Relaxed structures: ZrSSe

Sheets with different numbers of (0001) layers were taken from layered ZrSSe, stacked as in the bulk. Each sheet stands free in vacuum, and its atoms and in-plane lattice relaxed.

ZrSSe (P3m1), relaxed in rev-vdW-DF2 (Quantum ESPRESSO):
{"group": "P3m1", "cell": {"a": 3.711, "c": 6.003}, "sites": [["S", "1a", 0, 0, 0.2471], ["Se", "1b", "1/3", "2/3", 0.7396], ["Zr", "1c", "2/3", "1/3", 0.0134]]}

A sheet of ZrSSe (P3m1), 1 layer, relaxed in rev-vdW-DF2 (Quantum ESPRESSO):
3
Lattice="3.7172 0 0 -1.8586 3.2192 0 0 0 16.0524" pbc="T T F"
Se 0 0 6.508
Zr 1.859 1.073 8.148
S 0 2.146 9.544

A sheet of ZrSSe (P3m1), 2 layers, relaxed in rev-vdW-DF2 (Quantum ESPRESSO):
6
Lattice="3.7143 0 0 -1.8572 3.2167 0 0 0 22.0388" pbc="T T F"
Se 0 0 6.488
Zr 1.857 1.072 8.13
S 0 2.144 9.531
Se 0 0 12.509
Zr 1.857 1.072 14.152
S 0 2.144 15.55

A sheet of ZrSSe (P3m1), 3 layers, relaxed in rev-vdW-DF2 (Quantum ESPRESSO):
9
Lattice="3.7128 0 0 -1.8564 3.2154 0 0 0 28.0252" pbc="T T F"
Se 0 0 6.47
Zr 1.856 1.072 8.113
S 0 2.144 9.515
Se 0 0 12.49
Zr 1.856 1.072 14.133
S 0 2.144 15.536
Se 0 0 18.512
Zr 1.856 1.072 20.155
S 0 2.144 21.554
